Relaxed structures: HfZr3N2

One point defect at a time was put into HfZr3N2: Hf vacancy; Zr interstitial. The perfect cell has 36 atoms. Its lattice was held, and the atoms relaxed.

A neutral Hf vacancy in HfZr3N2 (P-3m1), 36-atom cell, relaxed in r2SCAN:
{"group": "R3", "cell": {"a": 11.327, "c": 15.715}, "sites": [["Hf", "3a", 0, 0, 0.413], ["Hf", "3a", 0, 0, 0.7461], ["Hf", "9b", 0.0046, 0.6712, 0.2524], ["N", "9b", 0.0013, 0.3282, 0.0017], ["N", "9b", 0.0016, 0.8329, 0.3348], ["N", "9b", 0.1553, 0.6676, 0.6608], ["N", "9b", 0.1666, 0.1661, 0.667], ["Zr", "9b", 0.0003, 0.5053, 0.7468], ["Zr", "9b", 0.0004, 0.5036, 0.4131], ["Zr", "9b", 0.0007, 0.1618, 0.9218], ["Zr", "9b", 0.1628, 0.3339, 0.4155], ["Zr", "9b", 0.1638, 0.4962, 0.9222], ["Zr", "9b", 0.1652, 0.4986, 0.2519]]}

A neutral Hf vacancy in HfZr3N2 (P-3m1), 36-atom cell, relaxed in PBEsol:
{"group": "R3", "cell": {"a": 11.237, "c": 15.569}, "sites": [["Hf", "3a", 0, 0, 0.4131], ["Hf", "3a", 0, 0, 0.7464], ["Hf", "9b", 0.0048, 0.6711, 0.2523], ["N", "9b", 0.0014, 0.3289, 0.0016], ["N", "9b", 0.0017, 0.833, 0.3344], ["N", "9b", 0.1566, 0.6677, 0.6615], ["N", "9b", 0.1667, 0.1661, 0.6671], ["Zr", "9b", 0.0002, 0.1682, 0.5859], ["Zr", "9b", 0.0008, 0.1619, 0.9225], ["Zr", "9b", 0.0008, 0.5053, 0.7464], ["Zr", "9b", 0.1632, 0.3339, 0.4148], ["Zr", "9b", 0.1637, 0.8302, 0.7461], ["Zr", "9b", 0.1641, 0.4962, 0.922]]}

A neutral Zr interstitial in HfZr3N2 (P-3m1), 36-atom cell, relaxed in r2SCAN:
37
Lattice="-6.5398 0 -5.2382 3.2699 5.6636 -5.2382 3.2699 -5.6636 -5.2382" pbc="T T T"
Zr 1.645 0.988 -11.86
Zr 0.033 -1.873 -11.75
Zr -1.6 0.97 -11.774
N -1.635 -2.832 -10.476
N 3.27 0 -10.476
N -0.038 0.052 -10.52
N -1.635 2.832 -10.476
N -3.243 0.056 -10.439
N 1.573 2.825 -10.438
N -3.232 5.612 -10.432
N 1.621 -2.838 -10.346
Hf -0.186 -3.899 -9.394
Zr 1.613 -0.714 -9.341
Hf 3.276 1.92 -9.262
Zr -3.303 -3.791 -9.203
Hf -3.236 1.874 -9.239
Zr -0.011 1.926 -9.178
Zr -1.67 4.694 -9.179
Zr 4.895 -0.988 -9.092
Zr -1.594 -0.924 -9.089
Zr 1.635 -2.832 -7.857
Zr -4.945 0.924 -6.626
Zr 1.665 0.918 -6.621
Hf -3.303 -1.874 -6.475
Zr -1.657 0.969 -6.515
Hf -0.006 3.743 -6.453
Zr 3.281 3.738 -6.537
Zr 1.657 -4.95 -6.374
Zr -0.201 -1.781 -6.374
Hf 3.456 -1.765 -6.32
N 1.649 -2.826 -5.369
N -3.297 -0.056 -5.276
N 1.697 2.839 -5.277
N 0 0 -5.238
Zr 0.201 1.781 -4.103
Zr 1.657 -0.969 -3.962
Zr -1.665 -0.918 -3.856

A neutral Zr interstitial in HfZr3N2 (P-3m1), 36-atom cell, relaxed in PBEsol:
37
Lattice="-6.4878 0 -5.1897 3.2439 5.6186 -5.1897 3.2439 -5.6186 -5.1897" pbc="T T T"
Zr -1.595 0.965 -11.663
Zr 1.631 0.978 -11.724
Zr 0.033 -1.862 -11.632
N -1.622 -2.809 -10.379
N 3.244 0 -10.379
N -0.043 0.056 -10.43
N -1.622 2.809 -10.379
N -3.217 0.063 -10.334
N 1.553 2.799 -10.331
N -3.201 5.563 -10.328
N 1.609 -2.814 -10.244
Hf -0.181 -3.871 -9.3
Zr 1.597 -0.713 -9.252
Hf 3.256 1.905 -9.181
Zr -3.277 -3.756 -9.127
Hf -3.211 1.866 -9.15
Zr -0.016 1.907 -9.095
Zr -1.649 4.654 -9.095
Zr 4.857 -0.978 -9.035
Zr -1.585 -0.918 -9.032
Zr 1.622 -2.809 -7.785
Zr -4.903 0.918 -6.537
Zr 1.65 0.913 -6.532
Zr 3.26 3.711 -6.474
Hf -3.277 -1.866 -6.419
Zr -1.641 0.966 -6.442
Hf -0.012 3.714 -6.388
Zr 1.647 -4.906 -6.317
Zr -0.201 -1.775 -6.317
Hf 3.425 -1.747 -6.269
N 1.634 -2.804 -5.325
N -3.271 -0.063 -5.235
N 0 0 -5.19
N 1.691 2.82 -5.238
Zr 0.201 1.775 -4.062
Zr 1.641 -0.966 -3.938
Zr -1.65 -0.913 -3.848
